Relaxed structures: VMn2Si

Films of VMn2Si with (110) faces were cut to different thicknesses. Each has the bulk's composition, and bare surfaces. Indices refer to the conventional cell of the ordered crystal (Fm-3m). The in-plane lattice was held at the bulk's, and all atoms relaxed.

The (110) surface of VMn2Si (Fm-3m), 4.0 Å film, spin-polarized, relaxed in PBEsol (Quantum ESPRESSO) (doubtful):
8
Lattice="3.9596 0 0 0 5.5997 0 0 0 14.9798" pbc="T T F"
Si 1.98 0 6.367
V 1.98 2.8 6.464
Mn 0 1.329 6.581
Mn 0 4.271 6.581
Mn 1.98 1.471 8.399
Mn 1.98 4.129 8.399
V 0 0 8.516
Si 0 2.8 8.613

The (110) surface of VMn2Si (Fm-3m), 5.9 Å film, spin-polarized, relaxed in PBEsol (Quantum ESPRESSO) (doubtful):
12
Lattice="3.9596 0 0 0 5.5997 0 0 0 16.9596" pbc="T T F"
Si 1.98 0 6.408
Mn 0 1.365 6.548
V 1.98 2.8 6.517
Mn 0 4.235 6.548
V 0 0 8.48
Mn 1.98 1.413 8.48
Si 0 2.8 8.48
Mn 1.98 4.187 8.48
Mn 0 1.365 10.412
V 1.98 2.8 10.443
Mn 0 4.235 10.412
Si 1.98 0 10.551

The (110) surface of VMn2Si (Fm-3m), 7.9 Å film, spin-polarized, relaxed in PBEsol (Quantum ESPRESSO) (doubtful):
16
Lattice="3.9596 0 0 0 5.5997 0 0 0 18.9394" pbc="T T F"
Si 1.98 0 6.393
V 1.98 2.8 6.491
Mn 0 1.363 6.561
Mn 0 4.237 6.561
Mn 1.98 1.412 8.447
Mn 1.98 4.188 8.447
V 0 0 8.513
Si 0 2.8 8.502
Si 1.98 0 10.437
V 1.98 2.8 10.427
Mn 0 1.388 10.492
Mn 0 4.212 10.492
V 0 0 12.448
Mn 1.98 1.437 12.379
Mn 1.98 4.163 12.379
Si 0 2.8 12.547
